Magnetic moments of Cd2MnNb2O8 (C2/c)

The starting structure is that of Mg2FeNb2O8 (C2/c), with Fe replaced by Mn, and Mg replaced by Cd.

VASP relaxed the atoms and the lattice in PBE+U, with PBE PAW potentials (O, Mn_pv, Nb_pv, Cd), a 520 eV cutoff, Gaussian smearing of 0.05 eV, U = 3.9 eV on Mn d and 4×4×4 k-points along the computed cell's own vectors. r2SCAN was run once at that geometry, with no U, from the same starting spins. The spins are collinear and spin–orbit coupling is left out, so no moment has an orbital part. An atom's moment is the part within a sphere round it, so the atoms' moments needn't add up to the cell's. In a test, such moments on V to Ni lay typically 0.2 to 0.4 μB from measured ordered moments. In a test, a search of spin orders like the one below ended with antiparallel spins for three in four known antiferromagnets, and with parallel ones for seven in eight ferromagnets.

Computing times, on virtual CPUs of a shared server
Method | k-points | Work | Runs | Total CPU time
PBE+U (VASP) | 4×4×4 | 1 cell of 26 atoms, relaxed | 5 | 4.2 h
r2SCAN (VASP) | 4×4×4 | 1 cell of 26 atoms, fixed geometry | 1 | 1.8 h
A total includes any relaxation, mostly from another method's geometry, and further runs for band edges, spin states, other properties or references, whose cells and meshes can differ.

The PBE+U formation energy is against the pure elements, each relaxed by the same method but with no U on Mn. It includes the fitted corrections of Wang et al. (2021) that the Materials Project uses: −0.687 eV for each O and −1.668 eV for each Mn. In a test on known compounds, such values lay typically 0.05 eV per atom from measured enthalpies, and over 0.18 in one case of ten. It doesn't show whether the crystal is stable against other compounds.

The crystal is monoclinic (C2/c). Its 26-atom cell in JSON:
{"lattice_angstrom": [[9.9006, -3.17, 0.1961], [9.9006, 3.17, 0.1961], [0.022, 0.0, 5.4418]], "species": ["O", "O", "O", "O", "O", "O", "O", "O", "O", "O", "O", "O", "O", "O", "O", "O", "Mn", "Mn", "Nb", "Nb", "Nb", "Nb", "Cd", "Cd", "Cd", "Cd"], "fractional": [[0.956, 0.1813, 0.4246], [0.8187, 0.044, 0.0754], [0.044, 0.8187, 0.5754], [0.1813, 0.956, 0.9246], [0.6974, 0.4165, 0.904], [0.5835, 0.3026, 0.596], [0.3026, 0.5835, 0.096], [0.4165, 0.6974, 0.404], [0.0954, 0.2577, 0.0299], [0.7423, 0.9046, 0.4701], [0.5294, 0.8415, 0.1438], [0.1585, 0.4706, 0.3562], [0.4706, 0.1585, 0.8562], [0.8415, 0.5294, 0.6438], [0.2577, 0.0954, 0.5299], [0.9046, 0.7423, 0.9701], [0.3517, 0.6483, 0.75], [0.6483, 0.3517, 0.25], [0.9585, 0.2634, 0.7547], [0.7366, 0.0415, 0.7453], [0.0415, 0.7366, 0.2453], [0.2634, 0.9585, 0.2547], [0.1217, 0.4447, 0.7513], [0.5553, 0.8783, 0.7487], [0.8783, 0.5553, 0.2487], [0.4447, 0.1217, 0.2513]]}

Spin moments in μB, in the same order of atoms:
PBE+U: 0.00 0.00 0.00 0.00 0.00 0.00 0.00 0.00 0.00 0.00 0.00 0.00 0.00 0.00 0.00 0.00 4.62 −4.62 −0.01 −0.01 0.01 0.01 0.00 0.00 0.00 0.00
r2SCAN: −0.01 −0.01 0.01 0.01 0.00 0.00 0.00 0.00 0.00 0.00 0.00 0.00 0.00 0.00 0.00 0.00 4.54 −4.54 −0.01 −0.01 0.01 0.01 0.00 0.00 0.00 0.00

Property | Method and value
Net spin moment of the 26-atom cell | PBE+U gives 0.00 μB, r2SCAN gives 0.00 μB
Formation energy | PBE+U gives −2.397 eV/atom
Volume | PBE+U gives 13.14 Å³ per atom

In PBE+U the state given has antiparallel spins that cancel, and a gap at the computed k-points. Its spins started with sizes of 5 μB on Mn. The crystal was first relaxed from a start with parallel spins, and one other pattern of signs was then tried at that geometry. That lay 4 meV per atom of Mn below the first state, so it was relaxed in its turn and is the one given. The first had parallel spins, with a net moment of 10.00 μB for this cell. So small a difference leaves the true order open. The relaxation kept the symmetry of the atoms and their starting spins. Any distortions of under 0.02 Å were then averaged out.